Relaxed structures: HfMo2N3

The Mo and Hf atoms of HfMo2N3 were arranged in different patterns on the sites that they share. All patterns used one cell of 12 atoms with 6 of these sites, and the atoms and the lattice relaxed.

HfMo2N3 (P-3m1), unstable to distortion according to a learned potential, relaxed in PBE (GPAW):
{"group": "P-3m1", "cell": {"a": 2.925, "c": 17.287}, "sites": [["Hf", "2c", 0, 0, 0.1689], ["Mo", "1a", 0, 0, 0], ["Mo", "1b", 0, 0, 0.5], ["Mo", "2c", 0, 0, 0.3379], ["N", "2d", "1/3", "2/3", 0.0815], ["N", "2d", "1/3", "2/3", 0.4196], ["N", "2d", "1/3", "2/3", 0.7431]]}

HfMo2N3 (P-6m2), unstable to distortion according to a learned potential, relaxed in PBE (GPAW):
{"group": "P-6m2", "cell": {"a": 2.939, "c": 17.172}, "sites": [["Hf", "2g", 0, 0, 0.4131], ["Mo", "2g", 0, 0, 0.0812], ["Mo", "2g", 0, 0, 0.244], ["N", "1d", "1/3", "2/3", 0.5], ["N", "1e", "2/3", "1/3", 0], ["N", "2h", "1/3", "2/3", 0.162], ["N", "2i", "2/3", "1/3", 0.3255]]}
